Relaxed structures from a DFT study of Sn on Se's site in GeSe2 (I-42d)

They can include metastable forms and reference structures, such as a clean host or a free molecule. Learned potentials proposed many of the starting structures, and made any amorphous part.

A periodic cell (Ge16Se31Sn, charge -2), relaxed in r2SCAN+rVV10:
48
Lattice="-11.5864 0 0 0 -11.5864 0 -5.7932 -5.7932 9.6418" pbc="T T T"
Ge -5.673 -5.573 0.001
Ge -0.209 -6.065 0.119
Sn -9.614 -9.45 0.786
Se -10.197 -4.493 1.029
Se -1.313 -1.415 1.042
Se -4.383 -10.129 1.087
Se -7.18 -7.112 1.125
Se -7.188 -1.435 1.309
Se -4.221 -4.35 1.436
Se -1.685 -7.041 1.646
Ge -5.831 -8.688 2.321
Ge -11.575 -2.942 2.259
Ge -11.691 -8.699 2.382
Ge -5.705 -2.861 2.515
Se -10.146 -13.091 3.496
Se -7.33 -10.107 3.495
Se -13.087 -10.219 3.611
Se -7.232 -4.332 3.608
Se -13.019 -4.214 3.627
Se -4.354 -12.944 3.741
Se -4.407 -7.371 3.662
Se -10.291 -7.227 3.793
Ge -8.72 -8.64 4.782
Ge -8.731 -2.923 4.779
Ge -14.372 -14.304 4.94
Ge -2.982 -8.892 4.86
Se -13.076 -7.301 5.846
Se -7.298 -13.032 5.929
Se -10.112 -10.192 5.909
Se -4.238 -4.351 5.928
Se -10.141 -4.353 6.029
Se -7.267 -7.309 6.07
Se -4.327 -10.226 6.192
Se -13.077 -12.966 6.297
Ge -14.503 -5.931 7.109
Ge -8.71 -11.602 7.184
Ge -8.695 -5.814 7.271
Ge -14.507 -11.508 7.838
Se -16.001 -7.312 8.25
Se -13.007 -16.065 8.292
Se -7.237 -15.916 8.348
Se -12.615 -9.85 8.332
Se -7.177 -10.286 8.406
Se -10.211 -7.328 8.36
Se -10.093 -12.967 8.508
Se -16.521 -13.597 8.551
Ge -17.164 -17.241 9.581
Ge -11.589 -5.877 9.605

A periodic cell (Ge16Se31Sn), relaxed in r2SCAN+rVV10:
48
Lattice="-11.5864 0 0 0 -11.5864 0 -5.7932 -5.7932 9.6418" pbc="T T T"
Ge -5.877 -11.509 0.062
Se -1.519 -1.478 1.054
Se -7.217 -7.207 1.248
Se -1.351 -7.247 1.221
Se -4.319 -4.376 1.214
Se -10.178 -4.296 1.159
Se -7.219 -1.561 1.163
Se -4.402 -10.122 1.264
Sn -9.41 -10.847 1.603
Ge -11.315 -8.756 2.236
Ge -11.722 -2.911 2.295
Ge -5.754 -2.952 2.441
Ge -5.747 -8.588 2.483
Se -12.956 -10.086 3.479
Se -4.344 -13.054 3.622
Se -10.324 -13.021 3.613
Se -13.071 -4.364 3.587
Se -7.321 -4.315 3.591
Se -10.203 -7.153 3.683
Se -4.25 -7.2 3.653
Se -7.156 -9.975 3.801
Ge -8.718 -14.403 4.783
Ge -14.343 -8.694 4.761
Ge -14.475 -2.915 4.829
Ge -8.77 -8.538 4.889
Se -4.223 -10.171 5.932
Se -7.275 -12.958 5.959
Se -10.177 -10.127 5.979
Se -12.984 -7.169 6.005
Se -10.157 -4.253 6.006
Se -4.366 -4.329 6.023
Se -13.005 -13.105 6.055
Se -7.31 -7.214 6.164
Ge -14.446 -11.625 7.209
Ge -8.724 -11.546 7.206
Ge -14.607 -5.916 7.182
Ge -8.695 -5.639 7.273
Se -16.152 -7.401 8.095
Se -15.973 -13.021 8.378
Se -10.134 -13.022 8.424
Se -7.257 -10.131 8.398
Se -10.263 -7.066 8.382
Se -7.213 -15.901 8.521
Se -13.055 -10.163 8.452
Se -13.44 -15.987 8.716
Ge -11.572 -11.58 9.632
Ge -5.815 -11.576 9.611
Ge -17.274 -5.861 9.598

A periodic cell (Ge16Se31Sn, charge +2), relaxed in r2SCAN+rVV10:
48
Lattice="-11.5864 0 0 0 -11.5864 0 -5.7932 -5.7932 9.6418" pbc="T T T"
Ge -0.062 -5.813 0.001
Ge -5.723 -5.82 0.06
Ge -0.302 -11.125 0.219
Se -7.026 -1.566 0.955
Se -1.605 -1.343 1.112
Se -1.508 -7.312 1.151
Se -10.236 -4.297 1.174
Se -4.274 -4.338 1.241
Se -4.216 -10.153 1.292
Se -7.154 -7.258 1.306
Sn -8.811 -11.138 1.632
Ge -11.785 -9.093 2.067
Ge -11.722 -2.81 2.266
Ge -5.657 -8.671 2.477
Ge -5.701 -2.934 2.489
Se -10.067 -7.756 3.091
Se -10.237 -12.961 3.536
Se -7.332 -4.294 3.508
Se -13.05 -4.252 3.587
Se -4.384 -12.996 3.701
Se -13.144 -10.199 3.688
Se -4.277 -7.207 3.71
Se -6.984 -10.23 3.788
Ge -8.732 -14.434 4.745
Ge -8.728 -8.825 4.75
Ge -14.484 -14.439 4.861
Ge -14.414 -8.617 4.939
Se -7.304 -7.232 5.796
Se -10.217 -4.369 5.805
Se -7.32 -12.967 5.945
Se -10.206 -10.153 6.017
Se -13.043 -13.037 6.095
Se -4.355 -4.296 6.066
Se -4.272 -9.995 6.224
Se -13.013 -7.165 6.21
Ge -8.702 -5.748 7.021
Ge -8.757 -11.59 7.244
Ge -14.467 -11.585 7.321
Ge -14.495 -5.669 7.32
Se -7.392 -15.775 8.233
Se -10.107 -7.16 8.293
Se -10.145 -13.072 8.444
Se -7.274 -10.158 8.409
Se -15.956 -13.031 8.474
Se -12.991 -10.188 8.536
Se -13.065 -15.819 8.636
Se -15.995 -6.794 8.844
Ge -11.403 -17.266 9.577

A periodic cell (Ge16Se31Sn, charge -1, atomic moments summing to 0.7 μB), relaxed in r2SCAN+rVV10:
48
Lattice="-11.5864 0 0 0 -11.5864 0 -5.7932 -5.7932 9.6418" pbc="T T T"
Ge -5.701 -5.675 0.031
Ge -0.197 -5.946 0.165
Sn -9.588 -9.455 0.792
Se -4.388 -10.126 1.14
Se -10.192 -4.449 1.142
Se -1.279 -1.35 1.076
Se -7.208 -7.136 1.194
Se -7.216 -1.45 1.255
Se -4.259 -4.343 1.362
Se -1.688 -7.064 1.582
Ge -11.566 -2.879 2.302
Ge -11.676 -8.68 2.352
Ge -5.861 -8.721 2.366
Ge -5.742 -2.869 2.471
Se -10.129 -13.054 3.546
Se -7.372 -10.127 3.54
Se -13.085 -10.204 3.568
Se -7.236 -4.308 3.628
Se -13.009 -4.235 3.602
Se -4.336 -12.982 3.677
Se -4.429 -7.388 3.684
Se -10.291 -7.223 3.771
Ge -8.712 -14.474 4.817
Ge -2.95 -8.876 4.84
Ge -8.765 -8.65 4.809
Ge -14.41 -14.386 4.874
Se -13.052 -7.317 5.863
Se -7.265 -13.023 5.996
Se -10.146 -10.18 5.987
Se -7.28 -7.293 6.046
Se -10.152 -4.33 6.03
Se -4.28 -4.34 5.968
Se -13 -13.032 6.157
Se -4.314 -10.259 6.166
Ge -14.495 -5.931 7.092
Ge -8.701 -11.588 7.22
Ge -8.698 -5.796 7.23
Ge -14.449 -11.649 7.544
Se -15.989 -7.317 8.236
Se -13.002 -16.072 8.279
Se -7.239 -15.958 8.373
Se -7.198 -10.221 8.435
Se -12.828 -10.012 8.422
Se -10.154 -7.275 8.409
Se -10.108 -12.997 8.489
Se -16.355 -13.396 8.581
Ge -17.127 -17.238 9.557
Ge -11.584 -5.854 9.622

A periodic cell (Ge16Se31Sn, charge +1, atomic moments summing to 0.7 μB), relaxed in r2SCAN+rVV10:
48
Lattice="-11.5864 0 0 0 -11.5864 0 -5.7932 -5.7932 9.6418" pbc="T T T"
Ge -5.746 -5.813 0.004
Ge -0.213 -11.306 0.222
Se -7.032 -1.575 0.998
Se -1.662 -1.513 0.979
Se -4.277 -4.383 1.216
Se -10.26 -4.306 1.17
Se -4.24 -10.158 1.312
Se -7.157 -7.263 1.256
Se -1.456 -7.266 1.25
Sn -9.03 -11.145 1.527
Ge -11.489 -8.862 2.215
Ge -11.795 -2.865 2.255
Ge -5.67 -8.648 2.462
Ge -5.69 -2.961 2.47
Se -10.312 -12.98 3.511
Se -10.13 -7.293 3.532
Se -7.341 -4.309 3.484
Se -13.03 -10.122 3.624
Se -13.062 -4.319 3.631
Se -4.369 -13.041 3.703
Se -7.135 -10.108 3.702
Se -4.28 -7.217 3.713
Ge -8.749 -2.841 4.697
Ge -8.706 -8.629 4.827
Ge -14.488 -14.487 4.883
Ge -14.383 -8.664 4.886
Se -10.174 -4.364 5.834
Se -7.324 -12.981 5.891
Se -10.162 -10.111 5.977
Se -7.207 -7.233 6.014
Se -13.058 -13.044 6.091
Se -4.282 -10.03 6.147
Se -12.986 -7.167 6.108
Se -4.35 -4.327 6.108
Ge -8.646 -5.688 7.102
Ge -8.748 -11.582 7.185
Ge -14.503 -11.604 7.298
Ge -14.501 -5.783 7.299
Se -7.317 -15.787 8.322
Se -7.256 -10.169 8.348
Se -10.117 -7.125 8.294
Se -10.133 -13.058 8.41
Se -15.989 -13.043 8.462
Se -13.041 -10.182 8.512
Se -13.125 -15.877 8.636
Se -15.948 -7.045 8.681
Ge -11.436 -17.277 9.608
Ge -5.883 -11.608 9.64

A periodic cell (Ge16Se31Sn, charge +2), relaxed in r2SCAN+rVV10:
48
Lattice="-11.5864 0 0 0 -11.5864 0 -5.7932 -5.7932 9.6418" pbc="T T T"
Ge -0.096 -5.816 0.03
Ge -5.732 -5.784 0.064
Ge -0.33 -11.141 0.249
Se -7.05 -1.538 1.005
Se -1.559 -7.297 1.19
Se -10.281 -4.309 1.216
Se -4.296 -4.296 1.249
Se -1.635 -1.346 1.168
Se -4.221 -10.122 1.263
Se -7.153 -7.222 1.313
Sn -8.806 -11.095 1.681
Ge -11.862 -9.097 2.086
Ge -11.748 -2.812 2.318
Ge -5.66 -8.651 2.462
Ge -5.728 -2.919 2.523
Se -10.037 -7.79 2.983
Se -7.346 -4.303 3.535
Se -10.265 -12.957 3.58
Se -13.085 -4.244 3.639
Se -4.399 -12.984 3.724
Se -13.149 -10.203 3.748
Se -4.281 -7.215 3.717
Se -6.977 -10.211 3.784
Ge -8.745 -8.819 4.726
Ge -8.75 -14.433 4.76
Ge -14.525 -14.433 4.904
Ge -14.444 -8.623 4.972
Se -7.343 -7.228 5.796
Se -10.222 -4.375 5.827
Se -7.332 -12.971 5.957
Se -10.209 -10.145 5.998
Se -13.077 -13.039 6.137
Se -4.396 -4.293 6.101
Se -13.067 -7.15 6.236
Se -4.309 -9.987 6.263
Ge -8.733 -5.765 7.052
Ge -8.759 -11.573 7.24
Ge -14.497 -11.574 7.353
Ge -14.564 -5.682 7.364
Se -7.423 -15.796 8.266
Se -10.131 -7.178 8.324
Se -10.168 -13.033 8.435
Se -7.291 -10.15 8.428
Se -15.98 -13.027 8.512
Se -13.019 -10.162 8.546
Se -13.102 -15.837 8.665
Se -16.04 -6.841 8.869
Ge -11.418 -17.27 9.597

A periodic cell (Ge16Se31Sn, charge +1, atomic moments summing to 0.7 μB), relaxed in r2SCAN+rVV10:
48
Lattice="-11.5864 0 0 0 -11.5864 0 -5.7932 -5.7932 9.6418" pbc="T T T"
Ge -11.429 -11.412 0.047
Ge -5.735 -5.773 0.001
Ge -0.19 -5.835 0.147
Sn -9.071 -9.238 0.883
Se -4.302 -10.148 1.142
Se -1.371 -1.363 1.117
Se -10.239 -4.385 1.22
Se -7.206 -1.482 1.169
Se -4.326 -4.366 1.265
Se -7.111 -7.159 1.426
Se -1.682 -7.155 1.395
Ge -11.862 -8.995 2.114
Ge -5.781 -2.892 2.446
Ge -11.627 -2.844 2.378
Ge -5.717 -8.816 2.475
Se -10.224 -7.514 3.352
Se -7.355 -10.242 3.484
Se -10.168 -13.022 3.606
Se -4.366 -13.003 3.639
Se -13.18 -10.32 3.629
Se -13.048 -4.272 3.626
Se -7.254 -4.319 3.613
Se -4.362 -7.4 3.766
Ge -2.925 -14.454 4.835
Ge -8.778 -8.761 4.762
Ge -8.739 -2.904 4.802
Ge -14.444 -8.837 4.915
Se -12.98 -7.283 5.944
Se -7.28 -7.349 5.933
Se -10.157 -4.475 5.906
Se -7.31 -13.052 6.023
Se -10.201 -10.197 5.993
Se -4.327 -4.38 6.002
Se -13.085 -13.086 6.157
Se -4.351 -10.142 6.254
Ge -8.745 -11.606 7.223
Ge -14.479 -5.886 7.15
Ge -8.67 -5.849 7.158
Ge -14.51 -11.664 7.374
Se -12.962 -16.007 8.338
Se -7.255 -15.979 8.345
Se -10.177 -13.062 8.428
Se -7.272 -10.184 8.426
Se -15.914 -7.253 8.396
Se -10.107 -7.282 8.407
Se -16.091 -13.118 8.539
Se -13.104 -10.179 8.572
Ge -11.522 -5.86 9.631

A periodic cell (Ge16Se31Sn, charge -1, atomic moments summing to 0.6 μB), relaxed in r2SCAN+rVV10:
48
Lattice="-11.5864 0 0 0 -11.5864 0 -5.7932 -5.7932 9.6418" pbc="T T T"
Ge -5.662 -5.815 0.074
Ge -0.111 -5.83 0.086
Se -1.676 -1.623 0.858
Se -4.168 -10.111 1.169
Se -4.173 -4.335 1.177
Se -7.07 -1.434 1.15
Se -1.418 -7.365 1.264
Se -7.119 -7.242 1.287
Se -10.282 -4.324 1.264
Sn -11.916 -10.67 1.517
Ge -11.81 -2.799 2.284
Ge -5.67 -8.736 2.437
Ge -5.635 -2.879 2.356
Se -9.85 -8.707 2.455
Se -10.527 -12.695 3.299
Ge -11.742 -7.354 3.454
Se -7.104 -4.279 3.528
Se -4.259 -12.97 3.585
Se -6.842 -10.352 3.727
Se -4.39 -7.205 3.733
Se -13.086 -4.229 3.7
Se -12.856 -9.579 4.109
Ge -8.705 -9.093 4.475
Ge -8.76 -2.763 4.505
Ge -14.497 -14.376 4.905
Ge -3.128 -8.594 5.147
Se -7.637 -7.201 5.411
Se -10.246 -4.251 5.731
Se -7.254 -13.12 5.958
Se -10.118 -10.267 5.977
Se -13.041 -12.929 6.084
Se -4.4 -4.169 6.13
Se -4.464 -10.183 6.267
Se -13.407 -7.219 6.544
Ge -8.927 -5.807 6.868
Ge -8.671 -11.711 7.172
Ge -14.481 -11.569 7.386
Ge -14.542 -5.392 7.562
Se -7.128 -4.869 8.048
Se -10.256 -7.245 8.226
Ge -6.07 -7.169 8.335
Se -12.754 -15.688 8.425
Se -10.127 -13.088 8.425
Se -7.298 -10.244 8.384
Se -15.934 -13.012 8.579
Se -12.984 -10.174 8.579
Se -15.671 -6.083 9.501
Ge -11.467 -17.318 9.589

A periodic cell (Ge16Se31Sn, charge -2), relaxed in r2SCAN+rVV10:
48
Lattice="-11.5864 0 0 0 -11.5864 0 -5.7932 -5.7932 9.6418" pbc="T T T"
Ge -0.302 -5.648 0.115
Se -9.907 -0.497 0.069
Sn -9.524 -9.572 0.94
Se -7.194 -7.237 1.042
Se -4.221 -10.119 1.061
Se -7.016 -1.426 1.241
Se -4.27 -4.366 1.3
Se -10.447 -4.163 1.256
Se -1.763 -6.925 1.415
Se -1.784 -1.503 1.543
Ge -5.808 -8.773 2.223
Se -11.7 -10.21 2.35
Ge -5.699 -2.91 2.506
Ge -11.916 -2.899 2.656
Ge -11.987 -8.03 3.106
Se -7.524 -10.195 3.247
Se -9.868 -6.976 3.31
Se -7.3 -4.334 3.522
Se -10.29 -13.071 3.726
Se -4.446 -7.623 3.686
Se -4.394 -13.114 3.892
Se -13.12 -4.4 4.054
Ge -3.024 -9.608 4.359
Ge -8.735 -8.624 4.604
Ge -8.73 -2.912 4.784
Ge -14.645 -14.583 5.198
Se -13.006 -7.851 5.207
Se -7.229 -7.231 5.772
Se -10.185 -10.046 5.862
Se -7.29 -13.026 5.969
Se -10.148 -4.328 6.023
Se -13.272 -12.901 6.211
Se -4.426 -9.838 6.423
Se -4.401 -4.361 6.524
Ge -8.777 -11.551 7.08
Ge -8.715 -5.875 7.087
Ge -14.717 -11.477 7.432
Ge -14.506 -6.233 7.455
Se -10.229 -7.382 8.184
Se -12.916 -16.074 8.325
Se -10.259 -12.934 8.29
Se -7.443 -10.077 8.342
Se -7.305 -16.414 8.592
Se -16.234 -12.929 8.591
Se -13.168 -10.065 8.606
Ge -6.333 -7.119 9.018
Ge -11.418 -5.834 9.519
Ge -11.558 -11.471 9.639

A periodic cell (Ge16Se31Sn, charge -2), relaxed in r2SCAN+rVV10:
48
Lattice="-11.5864 0 0 0 -11.5864 0 -5.7932 -5.7932 9.6418" pbc="T T T"
Ge -11.574 -5.805 0.014
Ge -5.793 -5.786 0.495
Se -4.163 -3.925 0.954
Se -1.357 -1.347 0.969
Se -4.498 -10.166 1.228
Se -7.756 -7.868 1.155
Se -10.132 -4.306 1.159
Se -7.25 -1.437 1.163
Se -1.316 -7.252 1.297
Sn -9.16 -10.305 1.494
Ge -11.631 -2.809 2.243
Ge -5.645 -2.798 2.322
Ge -11.331 -8.758 2.376
Ge -6.053 -8.802 2.438
Se -13.061 -10.125 3.425
Se -7.181 -4.275 3.441
Se -10.151 -12.979 3.483
Se -4.492 -7.33 3.488
Se -13.036 -4.224 3.534
Se -4.374 -12.916 3.688
Se -10.252 -7.222 3.905
Se -7.244 -10.193 3.99
Ge -2.933 -8.759 4.662
Ge -8.651 -2.84 4.676
Ge -2.874 -14.387 4.783
Ge -8.786 -8.655 5.021
Se -13.082 -7.203 5.734
Se -4.335 -4.305 5.901
Se -10.133 -4.243 5.861
Se -7.283 -13.05 5.987
Se -4.281 -10.176 6.029
Se -12.989 -13.045 6.062
Se -7.291 -7.214 6.133
Se -10.193 -10.165 6.187
Ge -14.571 -5.925 7.014
Ge -8.706 -5.62 7.183
Ge -8.775 -11.698 7.333
Ge -14.375 -11.543 7.292
Se -16.071 -7.279 8.155
Se -13.188 -16.032 8.283
Se -10.199 -7.105 8.293
Se -7.29 -15.856 8.442
Se -15.955 -13.005 8.363
Se -7.216 -10.218 8.378
Se -12.953 -10.189 8.524
Se -10.137 -13.004 8.664
Ge -17.145 -17.177 9.569
Ge -11.661 -5.772 9.56

A periodic cell (Ge32Se63Sn, charge -2), relaxed in r2SCAN+rVV10:
96
Lattice="0 -11.5864 -9.6418 -11.5864 0 -9.6418 11.5864 0 -9.6418" pbc="T T T"
Ge -0.092 -8.73 -26.419
Se -1.486 -10.183 -25.116
Ge -2.919 -8.735 -23.964
Ge 2.851 -8.619 -24.036
Se 1.498 -10.136 -22.804
Se -1.469 -7.236 -22.832
Se -4.346 -10.165 -22.718
Se -7.241 -10.224 -20.631
Se -1.41 -4.305 -20.483
Se -1.423 -10.182 -20.396
Se 4.384 -10.159 -20.403
Se 1.47 -7.194 -20.436
Se -4.288 -7.14 -20.4
Ge 5.834 -5.837 -19.259
Ge 0.016 -5.742 -19.248
Sn -9.649 -9.61 -18.359
Se -7.264 -7.104 -18.168
Se -1.386 -1.384 -18.188
Se -4.442 -10.089 -18.104
Se -1.403 -7.233 -18.068
Se 1.473 -10.136 -18.015
Se 7.291 -10.131 -18.033
Se 4.403 -7.251 -18.014
Se 1.451 -4.309 -18.039
Se -4.251 -4.363 -17.935
Ge -5.886 -8.606 -16.935
Ge 0.002 -2.786 -16.915
Ge 0.038 -8.661 -16.829
Ge 5.816 -8.733 -16.798
Ge -5.697 -2.885 -16.805
Se 1.474 -1.332 -15.771
Se -1.464 -10.144 -15.742
Se -7.287 -10.04 -15.66
Se -4.364 -7.258 -15.722
Se -7.162 -4.374 -15.675
Se -1.366 -4.274 -15.66
Se 4.308 -10.104 -15.62
Se 1.438 -7.22 -15.584
Se 4.352 -4.29 -15.648
Se -4.277 -1.445 -15.565
Se 7.182 -7.301 -15.502
Se -10.306 -7.221 -15.405
Ge -2.954 -8.757 -14.524
Ge -8.632 -2.963 -14.492
Ge 2.871 -2.818 -14.483
Ge -2.827 -2.911 -14.402
Ge 2.954 -8.596 -14.348
Se -1.507 -7.278 -13.376
Se -4.379 -10.21 -13.328
Se 1.485 -10.194 -13.348
Se 7.303 -4.302 -13.304
Se -7.206 -1.478 -13.336
Se 4.371 -1.361 -13.339
Se -7.219 -7.254 -13.194
Se -10.079 -4.351 -13.239
Se -4.292 -4.364 -13.23
Se 1.522 -4.2 -13.217
Se 4.255 -7.123 -13.122
Se -1.408 -1.526 -13.105
Ge -2.885 -5.872 -12.061
Ge -8.651 -5.789 -12.015
Ge 8.705 -5.742 -12.029
Ge -2.862 -0.043 -11.961
Ge 2.966 -0.003 -12.01
Ge 8.666 -0.014 -12.031
Ge 2.794 -5.681 -11.617
Se 4.692 -4.129 -11.027
Se -10.221 -1.505 -11.008
Se -1.476 -10.138 -10.916
Se -1.286 -4.621 -10.861
Se 7.166 -1.484 -10.894
Se -4.342 -7.293 -10.849
Se -7.198 -4.372 -10.798
Se -4.327 -1.471 -10.764
Se 1.528 -1.461 -10.805
Se 0.946 -7.935 -10.617
Ge 0.147 -11.465 -9.671
Ge 5.843 -5.605 -9.666
Ge -5.822 -0.012 -9.659
Ge 0.08 -0.024 -9.6
Ge 5.854 -0.015 -9.583
Ge -0.147 -6.189 -9.463
Se 1.433 -4.574 -8.575
Se -1.331 -1.54 -8.45
Se -4.32 -4.378 -8.423
Se -7.239 -1.448 -8.43
Se 4.43 -1.405 -8.298
Se -1.671 -7.118 -7.945
Ge 0.093 -3.067 -7.309
Ge -5.777 -2.913 -7.243
Se 1.502 -1.579 -6.111
Se -4.309 -1.456 -6.092
Se -1.419 -4.361 -6.023
Ge -2.834 -2.864 -4.864
Se -1.451 -1.41 -3.639
Ge 2.859 -0.114 -2.504

A periodic cell (Ge32Se63Sn), relaxed in r2SCAN+rVV10:
96
Lattice="0 -11.5864 -9.6418 -11.5864 0 -9.6418 11.5864 0 -9.6418" pbc="T T T"
Se -1.389 -10.1 -25.377
Ge -2.836 -8.715 -24.144
Se -4.326 -10.117 -22.911
Se 1.493 -10.096 -22.915
Se -1.434 -7.251 -22.908
Ge 2.896 -11.551 -21.682
Ge -2.922 -11.55 -21.674
Ge -2.881 -5.818 -21.711
Se -1.463 -10.127 -20.467
Se 4.351 -10.129 -20.473
Se -4.354 -7.238 -20.502
Se 1.491 -7.191 -20.478
Se -1.454 -4.358 -20.509
Se -7.581 -10.188 -20.253
Ge -0.001 -11.569 -19.281
Ge 5.815 -11.575 -19.293
Ge 0.012 -5.773 -19.295
Ge -5.86 -11.533 -19.226
Se -1.497 -1.548 -18.21
Se -4.38 -10.108 -18.063
Se 1.445 -10.119 -18.09
Se 7.258 -10.136 -18.089
Se -1.419 -7.222 -18.087
Se 4.386 -7.224 -18.068
Se -4.334 -4.339 -18.093
Se -7.211 -7.202 -18.039
Se 1.423 -4.334 -18.045
Sn -9.437 -10.778 -17.694
Ge -11.316 -8.77 -16.941
Ge 0.015 -8.671 -16.876
Ge 5.823 -8.688 -16.875
Ge -5.764 -2.883 -16.884
Ge -0.109 -2.92 -16.922
Ge -5.731 -8.592 -16.827
Ge 5.839 -2.938 -16.842
Se -1.449 -10.094 -15.672
Se 4.366 -10.128 -15.68
Se 7.265 -7.264 -15.659
Se -4.262 -7.168 -15.658
Se 1.47 -7.249 -15.661
Se -7.199 -4.319 -15.669
Se 4.298 -4.317 -15.678
Se -4.327 -1.442 -15.67
Se -1.464 -4.343 -15.607
Se 1.296 -1.427 -15.639
Se -7.107 -9.994 -15.494
Se -10.14 -7.165 -15.55
Ge 2.919 -8.701 -14.464
Ge -8.643 -2.877 -14.473
Ge 2.896 -2.84 -14.476
Ge -2.861 -8.646 -14.435
Ge -8.662 -8.547 -14.376
Ge -2.919 -2.885 -14.433
Se -4.308 -10.093 -13.251
Se 1.457 -10.117 -13.253
Se -10.057 -4.359 -13.287
Se 1.473 -4.312 -13.264
Se -7.211 -1.396 -13.283
Se 4.334 -1.399 -13.28
Se 4.355 -7.255 -13.25
Se -1.423 -7.206 -13.226
Se -4.343 -4.328 -13.205
Se 7.265 -4.343 -13.243
Se -1.493 -1.45 -13.195
Se -7.164 -7.212 -13.136
Ge 2.918 -5.79 -12.066
Ge -2.863 -11.55 -12.046
Ge -2.874 -5.769 -12.02
Ge -8.629 -5.742 -12.008
Se -10.292 -1.613 -11.118
Se 1.437 -7.209 -10.867
Se 4.349 -4.344 -10.854
Se -4.461 -1.356 -10.86
Se 1.444 -1.418 -10.859
Se 7.227 -1.415 -10.905
Se -1.402 -10.201 -10.791
Se -4.305 -7.218 -10.815
Se -7.212 -4.301 -10.779
Se -1.414 -4.335 -10.832
Ge 5.81 -5.777 -9.66
Ge -5.758 -5.779 -9.623
Ge 0.011 -5.782 -9.606
Ge -11.483 -0.104 -9.643
Se 1.46 -4.297 -8.455
Se -4.301 -4.36 -8.405
Se -7.218 -1.529 -8.438
Se -1.43 -1.428 -8.423
Se 4.378 -1.441 -8.445
Se -1.311 -7.256 -8.349
Ge 0.012 -2.888 -7.227
Se -1.442 -4.329 -6.032
Se -4.356 -1.463 -6.002
Se 1.467 -1.453 -6.022
Ge -2.885 -2.896 -4.811
Se -1.463 -1.444 -3.621
Ge 2.795 -0.11 -2.442

A periodic cell (Ge32Se63Sn, charge -1, atomic moments summing to 0.7 μB), relaxed in r2SCAN+rVV10:
96
Lattice="0 -11.5864 -9.6418 -11.5864 0 -9.6418 11.5864 0 -9.6418" pbc="T T T"
Se -1.477 -10.156 -25.199
Ge -2.913 -8.733 -24.014
Ge 2.831 -8.635 -24.042
Se -4.355 -10.171 -22.793
Se 1.469 -10.151 -22.819
Se -1.479 -7.241 -22.849
Se -7.222 -10.242 -20.648
Se -4.334 -7.206 -20.462
Se 1.457 -7.205 -20.471
Se -1.437 -4.319 -20.485
Se -1.448 -10.2 -20.437
Se 4.362 -10.158 -20.447
Ge 5.842 -11.583 -19.266
Ge 0.014 -5.754 -19.274
Sn -9.591 -9.562 -18.399
Se -1.319 -1.323 -18.182
Se 1.449 -10.156 -18.071
Se -4.428 -10.126 -18.117
Se 7.287 -10.121 -18.08
Se -7.256 -7.183 -18.111
Se -1.415 -7.231 -18.088
Se 4.394 -7.245 -18.065
Se -4.298 -4.354 -18.055
Se 1.452 -4.316 -18.069
Ge -5.875 -8.693 -16.899
Ge 0.011 -8.694 -16.88
Ge 5.819 -8.715 -16.858
Ge -5.732 -2.899 -16.87
Ge 0.015 -2.799 -16.931
Ge 11.527 -8.693 -16.83
Se -1.469 -10.152 -15.738
Se 4.335 -10.146 -15.707
Se -4.387 -7.286 -15.715
Se 1.451 -7.265 -15.657
Se -7.19 -4.382 -15.725
Se -1.391 -4.279 -15.716
Se 4.342 -4.317 -15.672
Se -4.289 -1.453 -15.665
Se 1.466 -1.381 -15.705
Se -7.328 -10.099 -15.647
Se 7.183 -7.293 -15.544
Se -10.3 -7.208 -15.42
Ge -2.937 -8.741 -14.521
Ge 2.936 -8.687 -14.463
Ge -8.642 -2.961 -14.522
Ge -2.852 -2.904 -14.466
Ge 2.888 -2.864 -14.47
Se -1.495 -7.26 -13.371
Se -7.191 -1.484 -13.383
Se -4.37 -10.18 -13.314
Se 1.487 -10.186 -13.329
Se -4.306 -4.356 -13.281
Se -10.082 -4.341 -13.255
Se 1.486 -4.304 -13.256
Se 7.255 -4.321 -13.254
Se 4.359 -1.434 -13.271
Se -7.237 -7.268 -13.205
Se 4.328 -7.238 -13.245
Se -1.431 -1.507 -13.185
Ge -2.902 -11.579 -12.056
Ge -2.893 -5.843 -12.09
Ge -8.662 -5.789 -12.035
Ge 8.688 -5.768 -12.03
Ge -2.887 -0.047 -12.014
Ge 2.931 -0.018 -12.021
Ge 2.83 -5.865 -11.91
Se -10.2 -1.512 -11.038
Se -1.453 -10.144 -10.911
Se -4.339 -7.269 -10.875
Se -1.332 -4.532 -10.895
Se 4.429 -4.317 -10.916
Se 7.223 -1.45 -10.875
Se -7.209 -4.356 -10.835
Se -4.335 -1.492 -10.816
Se 1.491 -1.475 -10.82
Se 1.095 -7.707 -10.649
Ge 0.212 -11.446 -9.716
Ge -5.761 -5.815 -9.653
Ge 5.813 -5.728 -9.658
Ge -5.811 -0.042 -9.677
Ge 0.03 -0.049 -9.621
Ge -0.168 -6.051 -9.482
Se 1.387 -4.514 -8.502
Se -7.25 -1.464 -8.457
Se -1.405 -1.529 -8.453
Se -4.334 -4.361 -8.443
Se 4.41 -1.439 -8.404
Se -1.666 -7.126 -8.048
Ge 0.023 -3.011 -7.269
Ge -5.791 -2.914 -7.25
Se 1.479 -1.553 -6.102
Se -4.35 -1.462 -6.06
Se -1.464 -4.356 -6.002
Ge -2.891 -2.878 -4.83
Se -1.466 -1.433 -3.637
Ge 2.889 -0.129 -2.534
